Relaxed structures: MoReSe4

Hydrostatic pressure was applied to MoReSe4. The atoms and the lattice relaxed at each pressure.

MoReSe4 (P-6m2), at 1 GPa, relaxed in PBE+D3(BJ) (VASP):
{"group": "P-6m2", "cell": {"a": 3.245, "c": 12.529}, "sites": [["Mo", "1b", 0, 0, 0.5], ["Re", "1c", "1/3", "2/3", 0], ["Se", "2g", 0, 0, 0.1352], ["Se", "2h", "1/3", "2/3", 0.3653]]}

MoReSe4 (P-6m2), at 2 GPa, relaxed in PBE+D3(BJ) (VASP):
{"group": "P-6m2", "cell": {"a": 3.231, "c": 12.441}, "sites": [["Mo", "1b", 0, 0, 0.5], ["Re", "1c", "1/3", "2/3", 0], ["Se", "2g", 0, 0, 0.1366], ["Se", "2h", "1/3", "2/3", 0.3641]]}
